Relaxed structures: TiRu

In TiRu, every Ti atom was replaced by Al, Sc or Zr. Each began in the structure of TiRu, and the atoms and the lattice relaxed within its symmetry.

ScRu (Pm-3m), held on the lattice of TiRu, relaxed in PBEsol (VASP):
{"group": "Pm-3m", "cell": {"a": 3.045}, "sites": [["Ru", "1b", 0.5, 0.5, 0.5], ["Sc", "1a", 0, 0, 0]]}

ScRu (Pm-3m), held on the lattice of TiRu, relaxed in RPBE (GPAW):
{"group": "Pm-3m", "cell": {"a": 3.1}, "sites": [["Ru", "1b", 0.5, 0.5, 0.5], ["Sc", "1a", 0, 0, 0]]}

ScRu (Pm-3m), held on the lattice of TiRu, relaxed in PBE (CP2K):
{"group": "Pm-3m", "cell": {"a": 3.081}, "sites": [["Ru", "1b", 0.5, 0.5, 0.5], ["Sc", "1a", 0, 0, 0]]}
